Relaxed structures: Ag2O

Films of Ag2O with (111) faces were cut to different thicknesses. Each has the bulk's composition, and bare surfaces. The in-plane lattice was held at the bulk's, and all atoms relaxed.

The (111) surface of Ag2O (Pn-3m), 11.1 Å film, relaxed in PBE (Quantum ESPRESSO):
24
Lattice="6.8191 0 0 -3.4095 5.9055 0 0 0 22.7413" pbc="T T F"
O 0 3.937 6.513
Ag 3.41 1.968 7.142
Ag 0 2.035 7.285
Ag -1.648 4.888 7.285
Ag 1.648 4.888 7.285
O 0 0 7.796
O 3.41 1.968 9.31
Ag 0 0 9.901
Ag 3.41 0.01 10.053
Ag 1.713 2.948 10.053
Ag 5.106 2.948 10.053
O 0 3.937 10.75
O 0 0 11.991
Ag 1.713 0.989 12.688
Ag 5.106 0.989 12.688
Ag 3.41 3.927 12.688
Ag 0 3.937 12.841
O 3.41 1.968 13.432
O 0 3.937 14.946
Ag 0 1.902 15.457
Ag -1.762 4.954 15.457
Ag 1.762 4.954 15.457
Ag 3.41 1.968 15.599
O 0 0 16.228
